Crystal record: CoVO3F2 (Cmcm)

The starting structure is that of CuWO3F2 (P21/m), with W replaced by V, and Cu replaced by Co.

VASP relaxed the atoms and the lattice in PBE+U, with PBE PAW potentials (O, F, V_pv, Co), a 520 eV cutoff, Gaussian smearing of 0.05 eV, U = 3.25 eV on V d, U = 3.32 eV on Co d and 7×2×7 k-points along the computed cell's own vectors. r2SCAN was run once at that geometry, with no U, from the same starting spins. The spins are collinear and spin–orbit coupling is left out, so no moment has an orbital part. An atom's moment is the part within a sphere round it, so the atoms' moments needn't add up to the cell's. In a test, such moments on V to Ni lay typically 0.2 to 0.4 μB from measured ordered moments. In a test, a search of spin orders like the one below ended with antiparallel spins for three in four known antiferromagnets, and with parallel ones for seven in eight ferromagnets.

Computing times, on virtual CPUs of a shared Intel Xeon server
Method | k-points | Work | Runs | Total CPU time
PBE+U (VASP) | 7×2×7 | 1 cell of 14 atoms, relaxed | 44 | 24 h
r2SCAN (VASP) | 7×2×7 | 1 cell of 14 atoms, fixed geometry | 1 | 49 min
A total includes any relaxation, mostly from another method's geometry, and further runs for band edges, spin states, other properties or references, whose cells and meshes can differ.

The atoms moved far, or the cell changed much in shape, as it relaxed. So its bonds may not be those of the starting structure. The PBE+U formation energy is against the pure elements, each relaxed by the same method but with no U on V or Co. It includes the fitted corrections of Wang et al. (2021) that the Materials Project uses: −0.687 eV for each O, −0.462 eV for each F, −1.700 eV for each V and −1.638 eV for each Co. In a test on known compounds, such values lay typically 0.05 eV per atom from measured enthalpies, and over 0.18 in one case of ten. It doesn't show whether the crystal is stable against other compounds.

The crystal is orthorhombic (Cmcm). Its 14-atom cell in fractional coordinates:
a, b, c = 3.172, 11.274, 5.347 Å; α, β, γ = 90°, 107.25°, 90°
O 0.1138 0.6307 0.7276
O 0.8862 0.3693 0.2724
O 0.8862 0.1307 0.2724
O 0.201 0.25 0.9021
O 0.799 0.75 0.0979
O 0.1138 0.8693 0.7276
F 0.4032 0.932 0.3065
F 0.5968 0.068 0.6935
F 0.5968 0.432 0.6935
F 0.4032 0.568 0.3065
V 0.7843 0.25 0.0685
V 0.2157 0.75 0.9315
Co 0 0.5 0.5
Co 0 0 0.5

Spin moments in μB, in the same order of atoms:
PBE+U: 0.13 0.13 0.13 0.02 0.02 0.13 0.17 0.17 0.17 0.17 0.12 0.12 3.17 3.17
r2SCAN: 0.17 0.17 0.17 0.03 0.03 0.17 0.17 0.17 0.17 0.17 0.08 0.08 3.13 3.13

Property | Method and value
Net spin moment of the 14-atom cell | PBE+U gives 8.00 μB, r2SCAN gives 8.01 μB
Formation energy | PBE+U gives −2.107 eV/atom
Volume | PBE+U gives 13.04 Å³ per atom

In PBE+U the state given has parallel spins, and a gap at the computed k-points. Its spins started with sizes of 3 μB on V and 4 μB on Co. The crystal was first relaxed from a start with parallel spins, and two other patterns of signs were then tried at that geometry. The first state is the one given. The nearest other had antiparallel spins that cancel, and lay 333 meV per atom of Co above it. An order that wasn't tried may lie lower. The same was done from low starting moments on Co, which ended 70 meV per atom higher, with no moment on Co. The relaxation kept the symmetry of the atoms and their starting spins. Any distortions of under 0.02 Å were then averaged out. The crystal started in the space group P21/m and ended in Cmcm.